Relaxed structures: Al3GaO6

One point defect at a time was put into Al3GaO6: O vacancy (site 1 of 2); H interstitial. The perfect cell has 40 atoms. Its lattice was held, and the atoms relaxed.

A neutral H interstitial in Al3GaO6 (R3), 40-atom cell, relaxed in PBE (VASP):
41
Lattice="-4.8722 2.813 -4.4149 4.8722 2.813 -4.4149 0 -5.6259 -4.4149" pbc="T T T"
Ga -0.009 -0.053 -11.4
O -0.73 -1.365 -9.897
O 1.522 -0.004 -9.917
O -0.771 1.271 -9.906
Al -2.432 -1.455 -9.112
Al 2.451 -1.42 -9.087
Al 0.009 2.762 -9.078
Al 0.004 -0.012 -8.659
O -1.89 -2.73 -7.761
O 3.267 -0.184 -7.789
O 3.093 -2.743 -7.722
O -3.919 -1.376 -7.738
O 1.021 -1.27 -7.727
O -1.631 -0.22 -7.717
O 0.678 1.486 -7.737
O -1.431 2.829 -7.733
O 0.783 3.989 -7.736
Ga 0.011 -2.991 -7.286
Ga 2.447 1.349 -6.99
Ga -2.456 1.378 -6.999
Al 2.432 -1.469 -6.357
Al -2.528 -1.435 -6.424
Al 0.015 2.767 -6.36
H -0.241 -1.232 -6.312
O -0.74 -4.194 -5.463
O -0.802 -1.38 -5.492
O -3.184 0.042 -5.489
O 1.706 0.037 -5.501
O 3.964 1.372 -5.475
O -3.212 2.65 -5.504
O 1.665 2.675 -5.461
O 1.551 -2.826 -5.445
O -0.886 1.41 -5.434
Al 0.048 0.027 -4.571
Al 0.043 -2.893 -4.266
Al -2.459 1.358 -4.232
Al 2.498 1.359 -4.239
O 0.646 -1.376 -3.336
O -1.444 0.058 -3.293
O 0.92 1.049 -3.308
Al -0.008 -0.054 -1.9
